Relaxed structures: ScTaP2Cl2

In ScTaP2Cl2, every Sc atom was replaced by Y or Bi. Each began in the structure of ScTaP2Cl2, and the atoms and the lattice relaxed within its symmetry.

ScTaP2Cl2 (P-6m2), unstable to distortion according to a learned potential, relaxed in rev-vdW-DF2 (Quantum ESPRESSO):
{"group": "P-6m2", "cell": {"a": 3.12, "c": 13.658}, "sites": [["Cl", "2g", 0, 0, 0.1311], ["P", "2h", "1/3", "2/3", 0.3546], ["Sc", "1b", 0, 0, 0.5], ["Ta", "1c", "1/3", "2/3", 0]]}

ScTaP2Cl2 (P-6m2), unstable to distortion according to a learned potential, relaxed in LDA (GPAW):
{"group": "P-6m2", "cell": {"a": 3.06, "c": 13.262}, "sites": [["Cl", "2g", 0, 0, 0.1324], ["P", "2h", "1/3", "2/3", 0.3517], ["Sc", "1b", 0, 0, 0.5], ["Ta", "1c", "1/3", "2/3", 0]]}

YTaP2Cl2 (P-6m2), unstable to distortion according to a learned potential, relaxed in rev-vdW-DF2 (Quantum ESPRESSO):
{"group": "P-6m2", "cell": {"a": 3.214, "c": 13.789}, "sites": [["Cl", "2g", 0, 0, 0.127], ["P", "2h", "1/3", "2/3", 0.346], ["Ta", "1c", "1/3", "2/3", 0], ["Y", "1b", 0, 0, 0.5]]}

YTaP2Cl2 (P-6m2), unstable to distortion according to a learned potential, relaxed in LDA (GPAW):
{"group": "P-6m2", "cell": {"a": 3.11, "c": 13.627}, "sites": [["Cl", "2g", 0, 0, 0.1273], ["P", "2h", "1/3", "2/3", 0.3408], ["Ta", "1c", "1/3", "2/3", 0], ["Y", "1b", 0, 0, 0.5]]}

BiTaP2Cl2 (P-6m2), unstable to distortion according to a learned potential, relaxed in rev-vdW-DF2 (Quantum ESPRESSO):
{"group": "P-6m2", "cell": {"a": 3.169, "c": 14.486}, "sites": [["Bi", "1b", 0, 0, 0.5], ["Cl", "2g", 0, 0, 0.1225], ["P", "2h", "1/3", "2/3", 0.3338], ["Ta", "1c", "1/3", "2/3", 0]]}

BiTaP2Cl2 (P-6m2), unstable to distortion according to a learned potential, relaxed in LDA (GPAW):
{"group": "P-6m2", "cell": {"a": 3.11, "c": 14.067}, "sites": [["Bi", "1b", 0, 0, 0.5], ["Cl", "2g", 0, 0, 0.1236], ["P", "2h", "1/3", "2/3", 0.3306], ["Ta", "1c", "1/3", "2/3", 0]]}

YTaP2Cl2 (P-6m2), held on the lattice of ScTaP2Cl2, relaxed in r2SCAN+D3(BJ) (VASP):
{"group": "P-6m2", "cell": {"a": 3.126, "c": 13.649}, "sites": [["Cl", "2g", 0, 0, 0.1293], ["P", "2h", "1/3", "2/3", 0.3434], ["Ta", "1c", "1/3", "2/3", 0], ["Y", "1b", 0, 0, 0.5]]}

YTaP2Cl2 (P-6m2), held on the lattice of ScTaP2Cl2, relaxed in rev-vdW-DF2 (Quantum ESPRESSO):
{"group": "P-6m2", "cell": {"a": 3.12, "c": 13.657}, "sites": [["Cl", "2g", 0, 0, 0.1299], ["P", "2h", "1/3", "2/3", 0.3393], ["Ta", "1c", "1/3", "2/3", 0], ["Y", "1b", 0, 0, 0.5]]}

YTaP2Cl2 (P-6m2), held on the lattice of ScTaP2Cl2, relaxed in LDA (GPAW):
{"group": "P-6m2", "cell": {"a": 3.059, "c": 13.269}, "sites": [["Cl", "2g", 0, 0, 0.131], ["P", "2h", "1/3", "2/3", 0.3359], ["Ta", "1c", "1/3", "2/3", 0], ["Y", "1b", 0, 0, 0.5]]}
